Trigonal CsAg2YCl6 from first principles

CsAg2YCl6 was derived from KCu2BiCl6 (R-3) by replacing Cu by Ag, then replacing Bi by Y, then replacing K by Cs.

r2SCAN: meta-GGA DFT (our DFT code), gave the structure
G0W0@HSE06: many-body GW (VASP), at the r2SCAN geometry
PBEsol: plane-wave DFT (our DFT code), relaxed for itself
r2SCANh+SOC: hybrid DFT (our DFT code), relaxed for itself

Computing times, on virtual CPUs of a shared AMD EPYC server
Method | k-points | One run
r2SCAN (our DFT code) | 5×5×5 | 66 s on 1 CPU
PBEsol (our DFT code) | 5×5×5 | 44 s on 1 CPU
r2SCAN+SOC (our DFT code) | 5×5×5 | 1.8 min on 2 CPUs
TM (VASP) | 5×5×5 | not given
r2SCANh+SOC (our DFT code) | 3×3×3 | 3.4 min on 8 CPUs
HSE06 (our DFT code) | 3×3×3 | 46 s on 2 CPUs
G0W0@HSE06 (VASP) | 2×2×2 | not given
evGW@r2SCAN (VASP) | 2×2×2 | not given
One run is the wall time to compute the 10-atom cell from scratch, at fixed geometry with those k-points, plus any analysis of its bands, orbitals and charges, which differs between methods. Semilocal runs correct the energies, forces and stresses of r2SCANh+SOC (our DFT code) and HSE06 (our DFT code) for a coarse k-mesh, and a single run's time leaves them out.

The G0W0@HSE06 gap is rough, as its basis and k-mesh aren't fully converged. r2SCANh is a global hybrid on r2SCAN.

Property | Method and value
Band gap (eV) | r2SCAN gives 3.74, G0W0@HSE06 gives 5.90, PBEsol gives 3.09, r2SCANh+SOC gives 4.54
Formation energy (eV/atom) | r2SCAN gives −1.794, PBEsol gives −1.551
Volume per atom (Å³) | r2SCAN gives 33.54, PBEsol gives 31.89, r2SCANh+SOC gives 33.59
Mean static permittivity | r2SCAN gives 6.4, PBEsol gives 7.3
Bulk modulus (GPa) | PBEsol gives 14
Harmonic-mean electron mass (m_e) | r2SCAN gives 0.522, PBEsol gives 0.484
Long-wavelength refractive index | r2SCAN gives 1.63, PBEsol gives 1.72

In r2SCAN the gap is indirect; the valence edge is mainly Ag d and Cl p. evGW@r2SCAN tends to overestimate gaps. The self-consistent evGW@r2SCAN in the program VASP gives a band gap of 6.46 eV.

At 0 K, r2SCAN finds no imaginary vibration at the zone centre.

Trigonal, R-3 (No. 148, hexagonal axes), with a = 6.833 Å, c = 24.891 Å
Cl 18f (0.0132, 0.3496, 0.2276)
Cs 3a (0, 0, 0)
Ag 6c (0, 0, 0.1704)
Y 3b (0, 0, 1/2)

Y has 6 Cl at 2.65 Å.